Computed properties of CdMg4S3Se2 (R3m)

This crystal was modelled from CdZn4S3Se2 (R3m; itself made from ZnS by substitution) by replacing Zn by Mg.

Method
Structure relaxed by r2SCAN in the program VASP. Also run on that structure: the hybrid HSE06 (VASP). Relaxed separately: PBEsol (VASP) and the machine-learned potential PET-MAD-S 1.6.

Computing times, on virtual CPUs of a shared Intel Xeon server
Method | k-points | One run
r2SCAN (VASP) | 7×7×7 | 3.2 min on 4 CPUs
PBEsol (VASP) | 7×7×7 | 3.1 min on 1 CPU
r2SCAN+D4 (VASP) | 7×7×7 | 4.7 min on 8 CPUs
HSE06 (VASP) | 4×4×4 | 5.4 min on 12 CPUs
PET-MAD-S 1.6 | n/a | under 1 s on 1 CPU
One run is the wall time to compute the 10-atom cell from scratch, at fixed geometry with those k-points, plus any analysis of its bands, orbitals and charges, which differs between methods.

The formation energy's elemental references include the S8 molecule.

Structure
data_CdMg4S3Se2
_symmetry_space_group_name_H-M 'R3m'
_symmetry_Int_Tables_number 160
_cell_length_a 4.115
_cell_length_b 4.115
_cell_length_c 50.244
_cell_angle_alpha 90
_cell_angle_beta 90
_cell_angle_gamma 120
loop_
_atom_site_label
_atom_site_fract_x
_atom_site_fract_y
_atom_site_fract_z
S1 0 0 0.0831
S2 0 0 0.2154
S3 0 0 0.9508
Mg1 0 0 0.735
Mg2 0 0 0.1319
Mg3 0 0 0.5344
Mg4 0 0 0.9994
Se1 0 0 0.6839
Se2 0 0 0.4832
Cd1 0 0 0.2662

Cd has 4 S at 2.54 to 2.55 Å.

Properties
Property | r2SCAN | HSE06 | PBEsol | PET-MAD-S 1.6
Band gap (eV) | 2.77 | 3.27 | 2.13 | n/a
Formation energy (eV/atom) | −1.402 | n/a | −1.170 | −1.419
Volume per atom (Å³) | 24.56 | n/a | 24.38 | 24.66
Bulk modulus (GPa) | n/a | n/a | n/a | 54
Harmonic-mean electron mass (m_e) | 0.259 | n/a | 0.214 | n/a
Harmonic-mean hole mass (m_e) | 0.67 | n/a | 0.57 | n/a

In r2SCAN the gap is direct; the valence edge is mainly S p and Se p. Local-orbital PBEsol in the program CP2K has no result, as it failed a test of convergence.

Stability
At 0 K, PBEsol finds no imaginary vibration at the zone centre.